Relaxed structures: HfWCoSi2

Biaxial strain was applied to HfWCoSi2 in the (001) plane. Positive strain is tensile. The atoms and the rest of the lattice relaxed, so that the only stress is the imposed one.

HfWCoSi2 (I-4m2), -1.5% biaxial strain in the (001) plane, spin-polarized, relaxed in PBEsol (VASP):
{"group": "I-4m2", "cell": {"a": 3.67, "c": 10.799}, "sites": [["Co", "2c", 0, 0.5, 0.25], ["Hf", "2a", 0, 0, 0], ["Si", "4e", 0, 0, 0.3945], ["W", "2d", 0, 0.5, 0.75]]}

HfWCoSi2 (I-4m2), +1.5% biaxial strain in the (001) plane, spin-polarized, relaxed in PBEsol (VASP):
{"group": "I-4m2", "cell": {"a": 3.782, "c": 10.448}, "sites": [["Co", "2c", 0, 0.5, 0.25], ["Hf", "2a", 0, 0, 0], ["Si", "4e", 0, 0, 0.3912], ["W", "2d", 0, 0.5, 0.75]]}

HfWCoSi2 (I-4m2), +3% biaxial strain in the (001) plane, spin-polarized, relaxed in PBEsol (VASP):
{"group": "I-4m2", "cell": {"a": 3.838, "c": 10.26}, "sites": [["Co", "2c", 0, 0.5, 0.25], ["Hf", "2a", 0, 0, 0], ["Si", "4e", 0, 0, 0.3892], ["W", "2d", 0, 0.5, 0.75]]}

HfWCoSi2 (I-4m2), +3% biaxial strain in the (001) plane, other dimensions held, spin-polarized, relaxed in PBEsol (VASP):
{"group": "I-4m2", "cell": {"a": 3.838, "c": 10.627}, "sites": [["Co", "2c", 0, 0.5, 0.25], ["Hf", "2a", 0, 0, 0], ["Si", "4e", 0, 0, 0.3905], ["W", "2d", 0, 0.5, 0.75]]}
